Relaxed structures: Sr2NiO3Cl

The outermost plane of Ni on both faces of a (100) film of Sr2NiO3Cl was replaced by V, Mn or Co. The film has 28 atoms in its cell. They relaxed, at the in-plane lattice that an earlier step gave it.

A (100) film of Sr2NiO3Cl, about 8 Å thick, spin-polarized, relaxed in PBEsol:
28
Lattice="3.7901 0 0 0 14.488 0 0 0 18.6849" pbc="T T F"
O 1.895 2.777 6.192
Cl 0 6.592 6.186
Ni 0 2.46 6.385
O 0 0.703 6.739
O 1.895 11.033 6.778
Sr 0 12.86 6.915
Sr 0 9.42 6.954
Sr 1.895 4.879 7.721
O 0 3.315 8.062
Sr 1.895 1.27 8.306
O 1.895 13.265 8.525
O 0 11.055 8.747
Ni 1.895 11.311 8.714
Cl 1.895 8.503 8.891
Cl 0 5.985 9.794
O 1.895 3.433 9.937
Ni 0 3.177 9.971
O 0 1.223 10.16
Sr 0 13.218 10.379
O 1.895 11.172 10.623
Sr 0 9.609 10.964
Sr 1.895 5.068 11.731
Sr 1.895 1.628 11.77
O 0 3.455 11.907
O 1.895 13.785 11.946
Ni 1.895 12.028 12.3
Cl 1.895 7.896 12.499
O 0 11.711 12.493

A (100) film of Sr2NiO3Cl, about 8 Å thick, with V for the outermost Ni, spin-polarized, relaxed in PBEsol:
28
Lattice="3.7901 0 0 0 14.488 0 0 0 19.311" pbc="T T F"
O 1.895 2.769 6.156
V 0 2.462 6.451
Cl 0 6.568 6.54
O 0 0.802 6.87
O 1.895 11.08 6.886
Sr 0 9.478 7.208
Sr 0 12.809 7.194
O 0 3.277 8.037
Sr 1.895 4.916 8.115
Sr 1.895 1.322 8.718
O 1.895 13.348 8.836
Ni 1.895 11.331 8.905
Cl 1.895 8.505 9.145
O 0 11.066 9.122
O 1.895 3.422 10.189
Cl 0 5.982 10.166
Ni 0 3.157 10.406
O 0 1.14 10.475
Sr 0 13.166 10.593
Sr 0 9.572 11.196
O 1.895 11.211 11.274
Sr 1.895 1.679 12.117
Sr 1.895 5.01 12.103
O 0 3.408 12.425
O 1.895 13.686 12.441
Cl 1.895 7.92 12.77
V 1.895 12.026 12.86
O 0 11.719 13.155

A (100) film of Sr2NiO3Cl, about 8 Å thick, with Mn for the outermost Ni, spin-polarized, relaxed in PBEsol:
28
Lattice="3.7901 0 0 0 14.488 0 0 0 19.311" pbc="T T F"
O 1.895 2.821 6.399
Cl 0 6.535 6.547
Mn 0 2.499 6.616
O 0 0.793 6.96
O 1.895 11.062 6.989
Sr 0 9.458 7.217
Sr 0 12.848 7.214
Sr 1.895 4.887 8.124
O 0 3.218 8.307
Sr 1.895 1.293 8.681
O 1.895 13.317 8.823
Ni 1.895 11.313 8.979
O 0 11.054 9.056
Cl 1.895 8.496 9.152
Cl 0 5.992 10.159
Ni 0 3.175 10.332
O 1.895 3.434 10.255
O 0 1.171 10.488
Sr 0 13.195 10.63
O 1.895 11.27 11.004
Sr 0 9.601 11.187
Sr 1.895 1.64 12.097
Sr 1.895 5.03 12.094
O 0 3.426 12.322
O 1.895 13.695 12.351
Mn 1.895 11.989 12.695
Cl 1.895 7.953 12.764
O 0 11.667 12.912

A (100) film of Sr2NiO3Cl, about 8 Å thick, with Co for the outermost Ni, spin-polarized, relaxed in PBEsol:
28
Lattice="3.7901 0 0 0 14.488 0 0 0 19.311" pbc="T T F"
O 1.895 2.876 6.399
Cl 0 6.589 6.507
Co 0 2.476 6.607
O 0 0.737 6.983
O 1.895 11.051 7.084
Sr 0 12.835 7.232
Sr 0 9.412 7.278
Sr 1.895 4.868 8.038
O 0 3.273 8.379
Sr 1.895 1.304 8.64
O 1.895 13.303 8.839
Ni 1.895 11.317 9.019
O 0 11.05 9.066
Cl 1.895 8.492 9.201
Cl 0 5.996 10.11
O 1.895 3.438 10.245
Ni 0 3.171 10.292
O 0 1.185 10.472
Sr 0 13.184 10.671
O 1.895 11.215 10.932
Sr 0 9.62 11.273
Sr 1.895 5.076 12.033
Sr 1.895 1.653 12.079
O 0 3.437 12.227
O 1.895 13.751 12.328
Co 1.895 12.012 12.704
Cl 1.895 7.899 12.804
O 0 11.612 12.912
